Relaxed structures: Be2Br3I

In Be2Br3I, a fraction x of the I atoms was replaced by Cl. Every composition used one cell of 12 atoms with 2 of these sites, and the atoms and the lattice relaxed.

Be2Br3I (P1), relaxed in HSE06+D3 (VASP):
12
Lattice="6.2557 -2.8219 0.0436 3.5668 2.8243 5.299 -2.6916 -5.6472 5.2553" pbc="T T T"
Br 3.036 -5.646 3.742
Br 3.038 0.001 3.742
Br 5.148 -2.823 4.711
Be 3.562 -7.087 5.295
Be 3.563 -4.205 5.296
Be 3.564 -1.44 5.296
Be 3.564 1.442 5.296
Br 1.947 -2.822 5.787
Br 8.204 0.003 5.831
I 4.178 -5.646 7.124
I 4.179 0.001 7.124
Br 2.458 -2.823 9.967

Be2Br3I (P1), relaxed in rVV10 (our DFT code):
12
Lattice="5.9792 -2.8429 0.0462 3.4122 2.8432 5.0377 -2.5679 -5.6875 4.9926" pbc="T T T"
Br 2.866 -5.687 3.451
Br 2.867 0 3.45
Br 5.026 -2.844 4.45
Be 3.41 -7.138 5.029
Be 3.41 -4.236 5.029
Be 3.41 -1.451 5.028
Be 3.411 1.451 5.028
Br 1.775 -2.843 5.544
Br 7.755 0 5.59
I 4.024 -5.687 6.882
I 4.025 0 6.882
Br 2.459 -2.844 9.442

Be2Br3I (P1), relaxed in r2SCAN+D3(BJ) (our DFT code):
12
Lattice="6.0642 -2.8168 0.0458 3.4598 2.817 5.1121 -2.605 -5.6346 5.0669" pbc="T T T"
Br 2.922 -5.634 3.542
Br 2.923 0 3.542
Br 5.057 -2.817 4.526
Be 3.458 -7.072 5.105
Be 3.458 -4.197 5.105
Be 3.458 -1.438 5.105
Be 3.458 1.437 5.105
Br 1.835 -2.817 5.607
Br 7.899 0 5.653
I 4.07 -5.634 6.946
I 4.071 0 6.946
Br 2.452 -2.818 9.593

Be2Br3I (P1), relaxed in LDA (GPAW):
12
Lattice="5.8506 -2.775 0.0334 3.3293 2.7763 4.931 -2.5239 -5.5544 4.8997" pbc="T T T"
I 0.604 -2.776 1.82
Br 2.787 -5.553 3.369
Br 2.788 0 3.368
Br 4.918 -2.777 4.345
Be 3.327 -6.969 4.924
Be 3.328 -4.137 4.924
Be 3.328 -1.416 4.923
Be 3.329 1.416 4.923
Br 1.716 -2.776 5.431
Br 7.568 0.002 5.464
I 3.932 -5.553 6.752
Br 2.395 -2.779 9.244

Be4Br6ICl (P1), relaxed in rVV10 (our DFT code):
12
Lattice="5.9004 -2.8144 0.0331 3.34 2.7782 4.9197 -2.533 -5.6059 4.9155" pbc="T T T"
I 0.605 -2.769 1.895
Br 2.788 -5.621 3.284
Br 2.909 -0.032 3.36
Br -0.882 -5.537 4.436
Br 4.986 -2.884 4.447
Be 3.35 -6.978 4.933
Be 3.369 1.438 4.944
Be 3.342 -4.276 4.956
Be 3.376 -1.469 4.984
Br 7.596 -0.005 5.414
Br 1.742 -2.862 5.536
Cl 3.807 -5.636 6.401

Be4Br6ICl (P1), relaxed in r2SCAN+D3(BJ) (our DFT code):
12
Lattice="5.9813 -2.7861 0.0414 3.3919 2.7494 4.9941 -2.5625 -5.5523 4.9856" pbc="T T T"
I 0.61 -2.747 1.892
Br 2.846 -5.57 3.371
Br 2.96 -0.031 3.46
Br -0.928 -5.486 4.504
Br 5.024 -2.855 4.527
Be 3.401 -6.911 5.006
Be 3.391 -4.232 5.021
Be 3.423 1.422 5.031
Be 3.428 -1.457 5.064
Br 7.747 -0.005 5.509
Br 1.803 -2.833 5.59
Cl 3.854 -5.576 6.464

Be4Br6ICl (P1), relaxed in LDA (GPAW):
12
Lattice="5.7636 -2.7498 0.0317 3.2596 2.7093 4.8195 -2.4753 -5.4777 4.8233" pbc="T T T"
I 0.6 -2.705 1.877
Br 2.715 -5.494 3.208
Br 2.834 -0.038 3.29
Br -0.848 -5.411 4.345
Br 4.883 -2.82 4.357
Be 3.27 -6.822 4.831
Be 3.259 -4.176 4.851
Be 3.296 -1.439 4.89
Be 3.291 1.399 4.85
Br 7.404 -0.013 5.313
Br 1.683 -2.796 5.425
Cl 3.721 -5.506 6.286

Be2Br3Cl (P1), relaxed in HSE06+D3 (VASP):
12
Lattice="6.0561 -2.7223 -0.0077 3.4117 2.7243 4.9937 -2.645 -5.444 4.9981" pbc="T T T"
Br 4.464 -2.722 0.556
Br 2.926 -5.443 3.39
Br 2.927 0.002 3.392
Br -1.007 -5.444 4.594
Br 5.05 -2.721 4.588
Be 3.425 -6.782 5.04
Be 3.425 -4.106 5.041
Be 3.426 -1.336 5.042
Be 3.426 1.34 5.043
Br 1.819 -2.721 5.556
Cl 3.864 -5.444 6.487
Cl 3.864 0.001 6.489

Be2Br3Cl (P1), relaxed in rVV10 (our DFT code):
12
Lattice="5.7721 -2.7447 0.002 3.2584 2.7446 4.7751 -2.5139 -5.4902 4.7741" pbc="T T T"
Br 4.153 -2.745 0.565
Br 2.773 -5.49 3.153
Br 2.773 0 3.152
Br -0.857 -5.49 4.357
Br 4.915 -2.745 4.359
Be 3.272 -6.838 4.83
Be 3.272 -4.142 4.83
Be 3.272 -1.348 4.829
Be 3.272 1.348 4.829
Br 1.639 -2.745 5.338
Cl 3.718 -5.49 6.292
Cl 3.718 0 6.291

Be2Br3Cl (P1), relaxed in r2SCAN+D3(BJ) (our DFT code):
12
Lattice="5.837 -2.7185 0.0027 3.2956 2.7184 4.83 -2.5415 -5.4374 4.8279" pbc="T T T"
Br 4.233 -2.718 0.563
Br 2.812 -5.437 3.222
Br 2.812 0 3.221
Br -0.897 -5.437 4.416
Br 4.94 -2.719 4.419
Be 3.309 -6.774 4.881
Be 3.309 -4.101 4.881
Be 3.309 -1.337 4.881
Be 3.309 1.336 4.881
Br 1.691 -2.719 5.391
Cl 3.754 -5.437 6.336
Cl 3.754 0 6.336

Be2Br3Cl (P1), relaxed in LDA (GPAW):
12
Lattice="5.6218 -2.6818 -0.0016 3.1702 2.6805 4.6686 -2.4519 -5.3656 4.6737" pbc="T T T"
Br 4.024 -2.682 0.553
Br 2.693 -5.366 3.07
Br 2.693 -0.002 3.069
Br -0.818 -5.366 4.262
Br 4.804 -2.684 4.258
Be 3.182 -6.685 4.722
Be 3.182 -4.046 4.721
Be 3.182 -1.321 4.72
Be 3.183 1.318 4.719
Br 1.572 -2.683 5.225
Cl 3.626 -5.365 6.172
Cl 3.626 -0.001 6.17
